Crystal record: HfGe5N8 (R-3m)

This crystal was modelled from ZrGe5N8 (R-3m; itself made from Ge3N4 by substitution) by replacing Zr by Hf.

Quantum ESPRESSO relaxed the cell in LDA, with GBRV 1.5 ultrasoft LDA pseudopotentials, cutoffs of 60 Ry for the orbitals and 480 Ry for the density, and Gaussian smearing of 0.02 eV. That geometry also served for the hybrid PBE0 (VASP). A copy was also relaxed with the machine-learned potential PET-OMat-S+D3(BJ).

Computing times, on virtual CPUs of a shared server
Method | k-points | One run
LDA (Quantum ESPRESSO) | 5×5×5 | 2.3 min on 4 CPUs
r2SCAN (GPAW) | 5×5×5 | not given
PBE0 (VASP) | 3×3×3 | not given
PET-OMat-S+D3(BJ) | n/a | under 1 s on 1 CPU
One run is the wall time to compute the 14-atom cell from scratch, at fixed geometry with those k-points, plus any analysis of its bands, orbitals and charges, which differs between methods.

The crystal is trigonal (R-3m). Its primitive cell in POSCAR format:
HfGe5N8
1.0
2.9515 1.704 4.8095
-2.9515 1.704 4.8095
0 -3.4081 4.8095
N Ge Hf
8 5 1
Direct
0.7349 0.2479 0.2479
0.741 0.741 0.741
0.7521 0.7521 0.2651
0.7521 0.2651 0.7521
0.2479 0.2479 0.7349
0.2479 0.7349 0.2479
0.2651 0.7521 0.7521
0.259 0.259 0.259
0.5 0.5 0
0.5 0 0.5
0 0.5 0.5
0.8797 0.8797 0.8797
0.1203 0.1203 0.1203
0.5 0.5 0.5

At 0 K, PET-OMat-S+D3(BJ) finds no imaginary vibration at the zone centre.

Property | LDA | PBE0 | PET-OMat-S+D3(BJ)
Band gap (eV) | 1.13 | 3.22 | n/a
Formation energy (eV/atom) | −0.492 | n/a | −0.321
Volume per atom (Å³) | 10.37 | n/a | 10.65
Bulk modulus (GPa) | n/a | n/a | 206

In LDA the gap is direct; the valence edge is mainly N p; the conduction edge is mainly Ge s and N s.